Computed properties of Pt2CoVSi4 (Pm)

Pt2CoVSi4 was derived from Pt2PdNiSi4 (Pm; itself made from NiSi by substitution) by replacing Pd by Co, then replacing Ni by V.

Method
VASP relaxed the cell in PBE, with PBE PAW potentials (Si, V_sv, Co, Pt), a 500 eV cutoff, Gaussian smearing of 0.1 eV. A copy was also relaxed with the machine-learned potential PET-OMat-S.

Computing times, on virtual CPUs of a shared server
Method | k-points | One run
PBE (VASP) | 7×10×6 | 3.9 min on 6 CPUs
PET-OMat-S | n/a | under 1 s on 1 CPU
One run is the wall time to compute the 8-atom cell from scratch, at fixed geometry with those k-points, plus any analysis of its bands, orbitals and charges, which differs between methods.

The density of states is a broadened average over interpolated bands, and can be 20% or more from the value at the Fermi level itself. Bulk Pt2CoVSi4 was computed with parallel spins. At its relaxed geometry under PBE, one antiparallel start ends within 15 meV per magnetic atom, so the true order is left open.

Structure
Monoclinic, Pm (No. 6), with a = 5.460 Å, b = 3.396 Å, c = 6.135 Å, β = 90.2°
Si 1b (0.836, 1/2, 0.560), 1a (0.164, 0, 0.411), 1b (0.322, 1/2, 0.940), 1a (0.679, 0, 0.073)
V 1a (0.508, 0, 0.695)
Co 1b (0.992, 1/2, 0.202)
Pt 1b (0.492, 1/2, 0.316), 1a (0.006, 0, 0.803)

Stability
At 0 K, PET-OMat-S finds no imaginary vibration in a supercell of 32 atoms.

Properties
Property | PBE | PET-OMat-S
Formation energy (eV/atom) | −0.508 | −0.498
Spin moment per atom (μB) | 0.17 | n/a
Volume per atom (Å³) | 14.22 | 14.18
Bulk modulus (GPa) | n/a | 166
Density of states at E_F (states/eV per atom) | 0.55 | n/a

It has no band gap in PBE, and the states at the Fermi level are mainly V d and Co d.